Relaxed structures: B2TaNbO8

In B2TaNbO8, one Ta atom in 4 was replaced by Sn, Hf or W. All runs used one cell of 48 atoms, in which the atoms and the lattice relaxed.

Sn substituting for Ta in B2TaNbO8 (I-4m2), 1 in 4, relaxed in PBE (VASP):
{"group": "I-42m", "cell": {"a": 8.917, "c": 11.065}, "sites": [["B", "4c", 0, 0.5, 0], ["B", "4e", 0, 0, 0.2505], ["B", "8i", 0.2489, 0.2489, 0.3752], ["Nb", "8i", 0.2492, 0.2492, 0.1249], ["O", "8i", 0.0893, 0.0893, 0.6613], ["O", "8i", 0.091, 0.091, 0.1664], ["O", "8i", 0.1596, 0.1596, 0.4618], ["O", "8i", 0.1654, 0.1654, 0.964], ["O", "16j", 0.0878, 0.4108, 0.5881], ["O", "16j", 0.1606, 0.3389, 0.7874], ["Sn", "2a", 0, 0, 0], ["Ta", "2b", 0, 0, 0.5], ["Ta", "4d", 0, 0.5, 0.25]]}

Hf substituting for Ta in B2TaNbO8 (I-4m2), 1 in 4, relaxed in PBE (VASP):
{"group": "I-42m", "cell": {"a": 8.913, "c": 11.054}, "sites": [["B", "4c", 0, 0.5, 0], ["B", "4e", 0, 0, 0.2503], ["B", "8i", 0.2487, 0.2487, 0.3754], ["Hf", "2a", 0, 0, 0], ["Nb", "8i", 0.2488, 0.2488, 0.1246], ["O", "8i", 0.0895, 0.0895, 0.6617], ["O", "8i", 0.0909, 0.0909, 0.1663], ["O", "8i", 0.1593, 0.1593, 0.462], ["O", "8i", 0.1646, 0.1646, 0.9622], ["O", "16j", 0.0882, 0.411, 0.5878], ["O", "16j", 0.1607, 0.3391, 0.2872], ["Ta", "2b", 0, 0, 0.5], ["Ta", "4d", 0, 0.5, 0.25]]}

W substituting for Ta in B2TaNbO8 (I-4m2), 1 in 4, spin-polarized, relaxed in PBE (VASP):
{"group": "I-42m", "cell": {"a": 8.902, "c": 11.0}, "sites": [["B", "4c", 0, 0.5, 0], ["B", "4e", 0, 0, 0.2497], ["B", "8i", 0.2497, 0.2497, 0.3746], ["Nb", "8i", 0.2496, 0.2496, 0.6241], ["O", "8i", 0.0876, 0.0876, 0.1587], ["O", "8i", 0.0885, 0.0885, 0.6629], ["O", "8i", 0.1608, 0.1608, 0.4629], ["O", "8i", 0.162, 0.162, 0.9636], ["O", "16j", 0.0882, 0.4109, 0.5881], ["O", "16j", 0.1603, 0.3377, 0.2867], ["Ta", "2b", 0, 0, 0.5], ["Ta", "4d", 0, 0.5, 0.25], ["W", "2a", 0, 0, 0]]}
